Crystal record: PtPd6Ag (Fm-3m)

PtPd6Ag was built from PtPd6Cu (Fm-3m) by replacing Cu by Ag.

How was it computed?
Our DFT code relaxed the cell in r2SCAN, with our DFT code's soft PAW datasets, plane waves to 500 eV, Gaussian smearing of 0.1 eV. A copy was also relaxed with the hybrid HSE06 (our DFT code) and PBEsol (our DFT code).

Computing times, on virtual CPUs of a shared AMD EPYC server
Method | k-points | One run
r2SCAN (our DFT code) | 9×9×9 | 44 s on 1 CPU
PBEsol (our DFT code) | 9×9×9 | 27 s on 1 CPU
r2SCAN+SOC (our DFT code) | 9×9×9 | 84 s on 1 CPU
HSE06 (our DFT code) | 7×7×7 | 42 s on 8 CPUs
One run is the wall time to compute the 8-atom cell from scratch, at fixed geometry with those k-points, plus any analysis of its bands, orbitals and charges, which differs between methods.

The resistivity is only the part that phonons cause in a perfect, ordered crystal, by the Boltzmann equation with harmonic phonons and no thermal expansion. In tests, half of 74 compounds measured 1.1 to 2 times r2SCAN's value, or 1.2 to 2.1 times PBEsol's, in part from their defects. A quarter measured more, carbides often several times as much, and a few about a third less than was computed. Spin-orbit coupling is left out, and can matter with Pt: in tests with Ta, W, Re, Ir and Pt, leaving it out put the resistivity 4 to 36% low. HSE06 tends to make a metal's bands too wide and its moments too large, so a GGA is often nearer to measurement.

Where are the atoms?
{"space_group": "Fm-3m (No. 225)", "abc_angstrom": [7.86, 7.86, 7.86], "angles": [90, 90, 90], "sites": [["Ag", "4b", 0, 0, 0.5], ["Pd", "24d", 0, 0.25, 0.25], ["Pt", "4a", 0, 0, 0]]}

What does the calculation predict?
Formation energy (eV/atom): r2SCAN gives −0.042, HSE06 gives −0.036, PBEsol gives −0.029
Volume per atom (Å³): r2SCAN gives 15.17, HSE06 gives 15.19, PBEsol gives 14.80
Resistivity from phonons at 300 K (mean over directions), in μΩ cm: r2SCAN gives 11.4, PBEsol gives 9.7
Bulk modulus (GPa): HSE06 gives 175, PBEsol gives 204

It has no band gap in r2SCAN, and the states at the Fermi level are mainly Pd d. It has none in HSE06 either. GAM in the program VASP disagrees on the volume per atom, giving 16.28 Å³.

What is known of its stability?
At 0 K, r2SCAN finds no imaginary vibration in a supercell of 64 atoms.